Relaxed structures: LaNiGa3

In LaNiGa3, every Ni atom was replaced by Ir or Au. Each began in the structure of LaNiGa3, and the atoms and the lattice relaxed within its symmetry.

LaNiGa3 (I4mm), relaxed in AM05 (VASP):
{"group": "I4mm", "cell": {"a": 4.243, "c": 10.145}, "sites": [["Ga", "2a", 0, 0, 0.4087], ["Ga", "4b", 0, 0.5, 0.2466], ["La", "2a", 0, 0, 0.9991], ["Ni", "2a", 0, 0, 0.6392]]}

LaNiGa3 (I4mm), relaxed in LAK (VASP):
{"group": "I4mm", "cell": {"a": 4.341, "c": 10.418}, "sites": [["Ga", "2a", 0, 0, 0.4086], ["Ga", "4b", 0, 0.5, 0.2465], ["La", "2a", 0, 0, 0.9991], ["Ni", "2a", 0, 0, 0.6396]]}

LaNiGa3 (I4mm), relaxed in mBEEF (VASP):
{"group": "I4mm", "cell": {"a": 4.27, "c": 10.124}, "sites": [["Ga", "2a", 0, 0, 0.4072], ["Ga", "4b", 0, 0.5, 0.2469], ["La", "2a", 0, 0, 0.9997], ["Ni", "2a", 0, 0, 0.6394]]}

LaNiGa3 (I4mm), relaxed in vdW-DF2 (SIESTA):
{"group": "I4mm", "cell": {"a": 4.492, "c": 10.536}, "sites": [["Ga", "2a", 0, 0, 0.4136], ["Ga", "4b", 0, 0.5, 0.2438], ["La", "2a", 0, 0, 0.9958], ["Ni", "2a", 0, 0, 0.6432]]}

LaIrGa3 (I4mm), relaxed in AM05 (VASP):
{"group": "I4mm", "cell": {"a": 4.288, "c": 10.542}, "sites": [["Ga", "2a", 0, 0, 0.4029], ["Ga", "4b", 0, 0.5, 0.2524], ["Ir", "2a", 0, 0, 0.6328], ["La", "2a", 0, 0, 0.9998]]}

LaIrGa3 (I4mm), relaxed in LAK (VASP):
{"group": "I4mm", "cell": {"a": 4.388, "c": 10.741}, "sites": [["Ga", "2a", 0, 0, 0.4058], ["Ga", "4b", 0, 0.5, 0.2505], ["Ir", "2a", 0, 0, 0.6348], ["La", "2a", 0, 0, 0.9985]]}

LaIrGa3 (I4mm), relaxed in mBEEF (VASP):
{"group": "I4mm", "cell": {"a": 4.325, "c": 10.433}, "sites": [["Ga", "2a", 0, 0, 0.4046], ["Ga", "4b", 0, 0.5, 0.2505], ["Ir", "2a", 0, 0, 0.6346], ["La", "2a", 0, 0, 0]]}

LaIrGa3 (I4mm), relaxed in HSE06 (our DFT code):
{"group": "I4mm", "cell": {"a": 4.373, "c": 10.483}, "sites": [["Ga", "2a", 0, 0, 0.406], ["Ga", "4b", 0, 0.5, 0.2491], ["Ir", "2a", 0, 0, 0.6369], ["La", "2a", 0, 0, 0.9991]]}

LaIrGa3 (I4mm), relaxed in vdW-DF2 (SIESTA):
{"group": "I4mm", "cell": {"a": 4.543, "c": 10.922}, "sites": [["Ga", "2a", 0, 0, 0.4077], ["Ga", "4b", 0, 0.5, 0.2492], ["Ir", "2a", 0, 0, 0.6358], ["La", "2a", 0, 0, 0.9984]]}

LaAuGa3 (I4mm), relaxed in r2SCAN (our DFT code):
{"group": "I4mm", "cell": {"a": 4.384, "c": 10.687}, "sites": [["Au", "2a", 0, 0, 0.6328], ["Ga", "2a", 0, 0, 0.3977], ["Ga", "4b", 0, 0.5, 0.2575], ["La", "2a", 0, 0, 0.9946]]}

LaAuGa3 (I4mm), relaxed in PBEsol (our DFT code):
{"group": "I4mm", "cell": {"a": 4.351, "c": 10.6}, "sites": [["Au", "2a", 0, 0, 0.6324], ["Ga", "2a", 0, 0, 0.3979], ["Ga", "4b", 0, 0.5, 0.2577], ["La", "2a", 0, 0, 0.9944]]}

LaAuGa3 (I4mm), relaxed in AM05 (VASP):
{"group": "I4mm", "cell": {"a": 4.345, "c": 10.605}, "sites": [["Au", "2a", 0, 0, 0.6324], ["Ga", "2a", 0, 0, 0.3982], ["Ga", "4b", 0, 0.5, 0.2576], ["La", "2a", 0, 0, 0.9944]]}

LaAuGa3 (I4mm), relaxed in LAK (VASP):
{"group": "I4mm", "cell": {"a": 4.425, "c": 10.922}, "sites": [["Au", "2a", 0, 0, 0.6315], ["Ga", "2a", 0, 0, 0.3981], ["Ga", "4b", 0, 0.5, 0.258], ["La", "2a", 0, 0, 0.9947]]}

LaAuGa3 (I4mm), relaxed in mBEEF (VASP):
{"group": "I4mm", "cell": {"a": 4.347, "c": 10.667}, "sites": [["Au", "2a", 0, 0, 0.6326], ["Ga", "2a", 0, 0, 0.4003], ["Ga", "4b", 0, 0.5, 0.2574], ["La", "2a", 0, 0, 0.9925]]}

LaAuGa3 (I4mm), relaxed in HSE06 (our DFT code):
{"group": "I4mm", "cell": {"a": 4.371, "c": 10.808}, "sites": [["Au", "2a", 0, 0, 0.6321], ["Ga", "2a", 0, 0, 0.3997], ["Ga", "4b", 0, 0.5, 0.2572], ["La", "2a", 0, 0, 0.994]]}

LaAuGa3 (I4mm), relaxed in vdW-DF2 (SIESTA):
{"group": "I4mm", "cell": {"a": 4.625, "c": 11.141}, "sites": [["Au", "2a", 0, 0, 0.6278], ["Ga", "2a", 0, 0, 0.3937], ["Ga", "4b", 0, 0.5, 0.2583], ["La", "2a", 0, 0, 0.0019]]}

LaAuGa3 (I4mm), held on the lattice of LaNiGa3, relaxed in r2SCAN (our DFT code):
{"group": "I4mm", "cell": {"a": 4.279, "c": 10.23}, "sites": [["Au", "2a", 0, 0, 0.6321], ["Ga", "2a", 0, 0, 0.3944], ["Ga", "4b", 0, 0.5, 0.2586], ["La", "2a", 0, 0, 0.9965]]}

LaAuGa3 (I4mm), held on the lattice of LaNiGa3, relaxed in PBEsol (our DFT code):
{"group": "I4mm", "cell": {"a": 4.247, "c": 10.135}, "sites": [["Au", "2a", 0, 0, 0.6317], ["Ga", "2a", 0, 0, 0.3942], ["Ga", "4b", 0, 0.5, 0.2588], ["La", "2a", 0, 0, 0.9966]]}

LaAuGa3 (I4mm), held on the lattice of LaNiGa3, relaxed in AM05 (VASP):
{"group": "I4mm", "cell": {"a": 4.243, "c": 10.145}, "sites": [["Au", "2a", 0, 0, 0.6317], ["Ga", "2a", 0, 0, 0.3945], ["Ga", "4b", 0, 0.5, 0.2587], ["La", "2a", 0, 0, 0.9966]]}

LaAuGa3 (I4mm), held on the lattice of LaNiGa3, relaxed in LAK (VASP):
{"group": "I4mm", "cell": {"a": 4.341, "c": 10.416}, "sites": [["Au", "2a", 0, 0, 0.6316], ["Ga", "2a", 0, 0, 0.3948], ["Ga", "4b", 0, 0.5, 0.2584], ["La", "2a", 0, 0, 0.9969]]}

LaAuGa3 (I4mm), held on the lattice of LaNiGa3, relaxed in mBEEF (VASP):
{"group": "I4mm", "cell": {"a": 4.269, "c": 10.127}, "sites": [["Au", "2a", 0, 0, 0.633], ["Ga", "2a", 0, 0, 0.3959], ["Ga", "4b", 0, 0.5, 0.2574], ["La", "2a", 0, 0, 0.9965]]}

LaAuGa3 (I4mm), held on the lattice of LaNiGa3, relaxed in HSE06 (our DFT code):
{"group": "I4mm", "cell": {"a": 4.294, "c": 10.213}, "sites": [["Au", "2a", 0, 0, 0.633], ["Ga", "2a", 0, 0, 0.3954], ["Ga", "4b", 0, 0.5, 0.2578], ["La", "2a", 0, 0, 0.9962]]}

LaAuGa3 (I4mm), held on the lattice of LaNiGa3, relaxed in vdW-DF2 (SIESTA):
{"group": "I4mm", "cell": {"a": 4.494, "c": 10.532}, "sites": [["Au", "2a", 0, 0, 0.6295], ["Ga", "2a", 0, 0, 0.391], ["Ga", "4b", 0, 0.5, 0.2593], ["La", "2a", 0, 0, 0.0011]]}
